Computed properties of Hf3SiSe8 (C2/m)

Hf3SiSe8 was derived from Ti3SiO8 (C2/m; itself made from TiO2 by substitution) by replacing O by Se, then replacing Ti by Hf.

PBEsol: plane-wave DFT (GPAW), gave the structure
PET-MAD-S 1.6: machine-learned potential, relaxed for itself
r2SCAN: meta-GGA DFT (VASP), at the PBEsol geometry

Computing times, on virtual CPUs of a shared server
Method | k-points | One run
PBEsol (GPAW) | 6×6×6 | 3.6 min on 8 CPUs
r2SCAN (VASP) | 6×6×6 | not given
HSE06 (VASP) | 3×3×3 | not given
PET-MAD-S 1.6 | n/a | under 1 s on 1 CPU
One run is the wall time to compute the 12-atom cell from scratch, at fixed geometry with those k-points, plus any analysis of its bands, orbitals and charges, which differs between methods.

A machine-learned potential finds that this structure, once disturbed, distorts and gains at least 7 meV per atom. The density of states is a broadened average over interpolated bands, and can be 20% or more from the value at the Fermi level itself.

Method | Formation energy (eV/atom) | Volume per atom (Å³) | Bulk modulus (GPa) | Density of states within 0.4 eV of E_F (states/eV per atom)
PBEsol | −0.895 | 23.28 | n/a | 0.24
PET-MAD-S 1.6 | −1.061 | 24.07 | 63 | n/a
r2SCAN | n/a | n/a | n/a | 0.16

It has no band gap in PBEsol, and the states at the Fermi level are mainly Se p and Hf d.

At 0 K, PET-MAD-S 1.6 finds it unstable, with imaginary vibration at the zone centre (down to 104i cm⁻¹).

The crystal is monoclinic (C2/m). Its primitive cell in POSCAR format:
Hf3SiSe8
1.0
5.8186 -3.7462 -0.0611
5.8186 3.7462 -0.0611
-0.0621 0 6.4099
Se Si Hf
8 1 3
Direct
0.1113 0.6397 0.3557
0.6171 0.6171 0.1471
0.3829 0.3829 0.8529
0.3603 0.8887 0.6443
0.6397 0.1113 0.3557
0.1234 0.1234 0.1642
0.8766 0.8766 0.8358
0.8887 0.3603 0.6443
0 0 0.5
0.5 0.5 0.5
0.5 0 0
0 0.5 0